Crystal record: Al4AsSb3 (I-42m)

The starting structure is that of AlSb (F-43m), with 1/4 of the Sb replaced by As in one ordered arrangement.

The geometry is from PBEsol (VASP, 370 eV cutoff) under symmetry constraints. Single-point runs followed with the hybrid PBE0@PBE (GPAW). Values from the machine-learned potential PET-OMAD-S follow a separate relaxation.

Computing times, on virtual CPUs of a shared server
Method | k-points | One run
PBEsol (VASP) | 6×6×6 | not given
SCAN (VASP) | 6×6×6 | not given
PBE0@PBE (GPAW) | 4×4×4 | 4.7 min on 4 CPUs
PET-OMAD-S | n/a | under 1 s on 1 CPU
One run is the wall time to compute the 8-atom cell from scratch, at fixed geometry with those k-points, plus any analysis of its bands, orbitals and charges, which differs between methods.

The hardness isn't simulated, but is estimated as 0.151 times the shear modulus, by Teter's empirical rule. In tests on known covalent crystals, that was typically within 20% of the measured hardness, and at times 50% off. It leaves out the hardening of real samples by alloying, dopants and other defects.

The crystal is tetragonal (I-42m). Its primitive cell in JSON:
{"lattice_angstrom": [[-3.0236, 3.0236, 6.0373], [3.0236, -3.0236, 6.0373], [3.0236, 3.0236, -6.0373]], "species": ["Al", "Al", "Al", "Al", "As", "Sb", "Sb", "Sb"], "fractional": [[0.8567, 0.8567, 0.4731], [0.3836, 0.3836, 0.5269], [0.6164, 0.1433, 0.0], [0.1433, 0.6164, 0.0], [0.5, 0.5, 0.0], [0.25, 0.75, 0.5], [0.75, 0.25, 0.5], [0.0, 0.0, 0.0]]}

At 0 K, PBEsol finds no imaginary vibration at the zone centre.

Property | PBEsol | PBE0@PBE | PET-OMAD-S
Band gap (eV) | 0.98 | 2.24 | n/a
Formation energy (eV/atom) | −0.179 | n/a | −0.186
Volume per atom (Å³) | 27.60 | n/a | 27.43
Bulk modulus (GPa) | 58 | n/a | 55
Vickers hardness estimate (GPa) | 4.7 | n/a | 4.6

In PBEsol the gap is direct; the valence edge is mainly Sb p.